Relaxed structures: Ba2ZrTiO6

Biaxial strain was applied to Ba2ZrTiO6 in the (100) plane. Positive strain is tensile. Indices refer to the conventional cell of the ordered crystal (P4/mmm). On the cubic axes of the simpler crystal in which Ti and Zr aren't told apart, (100) is of the type {110}. The atoms and the rest of the lattice relaxed, so that the only stress is the imposed one.

Ba2ZrTiO6 (P4/mmm), -1% biaxial strain in the (100) plane, relaxed in PBEsol (Quantum ESPRESSO):
{"group": "Pmmm", "cell": {"a": 4.065, "b": 5.698, "c": 5.794}, "sites": [["Ba", "1d", 0.5, 0, 0.5], ["Ba", "1f", 0.5, 0.5, 0], ["O", "1b", 0.5, 0, 0], ["O", "1h", 0.5, 0.5, 0.5], ["O", "4u", 0, 0.2423, 0.2419], ["Ti", "1a", 0, 0, 0], ["Zr", "1g", 0, 0.5, 0.5]]}

Ba2ZrTiO6 (P4/mmm), +1% biaxial strain in the (100) plane, relaxed in PBEsol (Quantum ESPRESSO):
{"group": "Pmmm", "cell": {"a": 4.147, "b": 5.72, "c": 5.814}, "sites": [["Ba", "1d", 0.5, 0, 0.5], ["Ba", "1f", 0.5, 0.5, 0], ["O", "1b", 0.5, 0, 0], ["O", "1h", 0.5, 0.5, 0.5], ["O", "4u", 0, 0.2423, 0.2419], ["Ti", "1a", 0, 0, 0], ["Zr", "1g", 0, 0.5, 0.5]]}

Ba2ZrTiO6 (P4/mmm), +2% biaxial strain in the (100) plane, relaxed in PBEsol (Quantum ESPRESSO):
{"group": "Pmmm", "cell": {"a": 4.188, "b": 5.685, "c": 5.871}, "sites": [["Ba", "1d", 0.5, 0, 0.5], ["Ba", "1f", 0.5, 0.5, 0], ["O", "1b", 0.5, 0, 0], ["O", "1h", 0.5, 0.5, 0.5], ["O", "4u", 0, 0.2425, 0.2417], ["Ti", "1a", 0, 0, 0], ["Zr", "1g", 0, 0.5, 0.5]]}

Ba2ZrTiO6 (P4/mmm), +2% biaxial strain in the (100) plane, other dimensions held, relaxed in PBEsol (Quantum ESPRESSO):
{"group": "Pmmm", "cell": {"a": 4.188, "b": 5.756, "c": 5.871}, "sites": [["Ba", "1d", 0.5, 0, 0.5], ["Ba", "1f", 0.5, 0.5, 0], ["O", "1b", 0.5, 0, 0], ["O", "1h", 0.5, 0.5, 0.5], ["O", "4u", 0, 0.2424, 0.2419], ["Ti", "1a", 0, 0, 0], ["Zr", "1g", 0, 0.5, 0.5]]}
